Relaxed structures: Ta3N5

Biaxial strain was applied to Ta3N5 in the (010) plane. Positive strain is tensile. The atoms and the rest of the lattice relaxed, so that the only stress is the imposed one.

Ta3N5 (Cmcm), +0.75% biaxial strain in the (010) plane, relaxed in r2SCAN:
{"group": "Cmcm", "cell": {"a": 3.901, "b": 10.197, "c": 10.375}, "sites": [["N", "4c", 0, 0.2372, 0.25], ["N", "8f", 0, 0.0472, 0.6184], ["N", "8f", 0, 0.3086, 0.5745], ["Ta", "4c", 0, 0.1973, 0.75], ["Ta", "8f", 0, 0.134, 0.0598]]}

Ta3N5 (Cmcm), +0.75% biaxial strain in the (010) plane, relaxed in PBEsol:
{"group": "Cmcm", "cell": {"a": 3.907, "b": 10.148, "c": 10.316}, "sites": [["N", "4c", 0, 0.2361, 0.25], ["N", "8f", 0, 0.0473, 0.6195], ["N", "8f", 0, 0.3095, 0.5737], ["Ta", "4c", 0, 0.1995, 0.75], ["Ta", "8f", 0, 0.1344, 0.0591]]}

Ta3N5 (Cmcm), +1.5% biaxial strain in the (010) plane, relaxed in r2SCAN:
{"group": "Cmcm", "cell": {"a": 3.93, "b": 10.136, "c": 10.452}, "sites": [["N", "4c", 0, 0.2375, 0.25], ["N", "8f", 0, 0.0474, 0.618], ["N", "8f", 0, 0.3092, 0.5748], ["Ta", "4c", 0, 0.198, 0.75], ["Ta", "8f", 0, 0.1347, 0.0597]]}

Ta3N5 (Cmcm), +1.5% biaxial strain in the (010) plane, relaxed in PBEsol:
{"group": "Cmcm", "cell": {"a": 3.936, "b": 10.083, "c": 10.393}, "sites": [["N", "4c", 0, 0.2362, 0.25], ["N", "8f", 0, 0.0475, 0.6192], ["N", "8f", 0, 0.3103, 0.5741], ["Ta", "4c", 0, 0.2002, 0.75], ["Ta", "8f", 0, 0.1351, 0.059]]}

Ta3N5 (Cmcm), +2.25% biaxial strain in the (010) plane, relaxed in r2SCAN:
{"group": "Cmcm", "cell": {"a": 3.96, "b": 10.075, "c": 10.529}, "sites": [["N", "4c", 0, 0.2377, 0.25], ["N", "8f", 0, 0.0476, 0.6177], ["N", "8f", 0, 0.3099, 0.5752], ["Ta", "4c", 0, 0.1987, 0.75], ["Ta", "8f", 0, 0.1353, 0.0597]]}

Ta3N5 (Cmcm), +2.25% biaxial strain in the (010) plane, relaxed in PBEsol:
{"group": "Cmcm", "cell": {"a": 3.965, "b": 10.02, "c": 10.47}, "sites": [["N", "4c", 0, 0.2365, 0.25], ["N", "8f", 0, 0.0478, 0.6188], ["N", "8f", 0, 0.3111, 0.5745], ["Ta", "4c", 0, 0.201, 0.75], ["Ta", "8f", 0, 0.1358, 0.059]]}

Ta3N5 (Cmcm), +2.25% biaxial strain in the (010) plane, other dimensions held, relaxed in r2SCAN:
{"group": "Cmcm", "cell": {"a": 3.96, "b": 10.26, "c": 10.529}, "sites": [["N", "4c", 0, 0.2383, 0.25], ["N", "8f", 0, 0.0473, 0.6171], ["N", "8f", 0, 0.3083, 0.5754], ["Ta", "4c", 0, 0.198, 0.75], ["Ta", "8f", 0, 0.1341, 0.0594]]}

Ta3N5 (Cmcm), +2.25% biaxial strain in the (010) plane, other dimensions held, relaxed in PBEsol:
{"group": "Cmcm", "cell": {"a": 3.965, "b": 10.215, "c": 10.47}, "sites": [["N", "4c", 0, 0.2372, 0.25], ["N", "8f", 0, 0.0474, 0.6182], ["N", "8f", 0, 0.3091, 0.5747], ["Ta", "4c", 0, 0.1998, 0.75], ["Ta", "8f", 0, 0.1346, 0.0587]]}
